Relaxed structures: Nb2AsP

Shear strain was applied to Nb2AsP between [010] and [100]. The strain is the decrease of the right angle between them, in hundredths of a radian. Indices refer to the conventional cell of the ordered crystal (Imm2). On the tetragonal axes of the simpler crystal in which P and As aren't told apart, [010] is of the type <100> and [100] is of the type <100>. Only the atoms relaxed in the strained cells.

Nb2AsP (Imm2), +1.5% shear strain between [010] and [100], relaxed in PBEsol (VASP):
{"group": "C2", "cell": {"a": 4.742, "b": 11.446, "c": 3.355, "beta": 134.15}, "sites": [["As", "2b", 0, 0.1674, 0.5], ["Nb", "2a", 0, 0.4953, 0], ["Nb", "2b", 0, 0.7542, 0.5], ["P", "2a", 0, 0.9179, 0]]}

Nb2AsP (Imm2), +3% shear strain between [010] and [100], relaxed in PBEsol (VASP):
{"group": "C2", "cell": {"a": 4.707, "b": 11.446, "c": 3.355, "beta": 133.72}, "sites": [["As", "2b", 0, 0.1673, 0.5], ["Nb", "2a", 0, 0.4954, 0], ["Nb", "2b", 0, 0.7543, 0.5], ["P", "2a", 0, 0.9178, 0]]}

Nb2AsP (Imm2), +4.5% shear strain between [010] and [100], relaxed in PBEsol (VASP):
{"group": "C2", "cell": {"a": 4.671, "b": 11.446, "c": 3.355, "beta": 133.28}, "sites": [["As", "2b", 0, 0.1672, 0.5], ["Nb", "2a", 0, 0.4955, 0], ["Nb", "2b", 0, 0.7544, 0.5], ["P", "2a", 0, 0.9177, 0]]}
